Computed properties of In3BP3As (P3m1)

In3BP3As was modelled from In3GaP3As (P3m1; itself made from InP by substitution) by replacing Ga by B.

VASP relaxed the cell in r2SCAN, with PBE PAW potentials (B, P, As, In_d), a 520 eV cutoff, Gaussian smearing of 0.1 eV. A copy was also relaxed with PBEsol (VASP) and the machine-learned potential MACE-MPA-0.

Computing times, on virtual CPUs of a shared Intel Xeon server
Method | k-points | One run
r2SCAN (VASP) | 10×10×3 | not given
PBEsol (VASP) | 10×10×3 | not given
MS2 (GPAW) | 10×10×3 | 2.3 min on 6 CPUs
HSE06 (VASP) | 10×10×4 | not given
MACE-MPA-0 | n/a | under 1 s on 1 CPU
One run is the wall time to compute the 8-atom cell from scratch, at fixed geometry with those k-points, plus any analysis of its bands, orbitals and charges, which differs between methods. HSE06 (VASP) takes its exact exchange from every second k-point along each axis.

A machine-learned potential finds that this structure, once disturbed, distorts and gains at least 130 meV per atom. The formation energy's elemental references include orthorhombic P. The density of states is a broadened average over interpolated bands, and can be 20% or more from the value at the Fermi level itself.

The crystal is trigonal, P3m1 (No. 156), with a = 3.979 Å, c = 13.352 Å. Its sites are P 1b (1/3, 2/3, 0.4607), 1a (0, 0, 0.1959), 1a (0, 0, 0.6548); B 1a (0, 0, 0.5076); As 1b (1/3, 2/3, 0.9241); In 1b (1/3, 2/3, 0.2700), 1a (0, 0, 0.0074), 1b (1/3, 2/3, 0.7295).

Property | Method and value
Formation energy (eV/atom) | r2SCAN gives −0.026, PBEsol gives 0.103, MACE-MPA-0 gives 0.078
Volume per atom (Å³) | r2SCAN gives 22.89, PBEsol gives 22.50, MACE-MPA-0 gives 23.75
Density of states at E_F (states/eV per atom) | r2SCAN gives 0.04, PBEsol gives 0.07

It has no band gap in r2SCAN. It has none in HSE06 either.

At 0 K, MACE-MPA-0 finds it unstable against strain.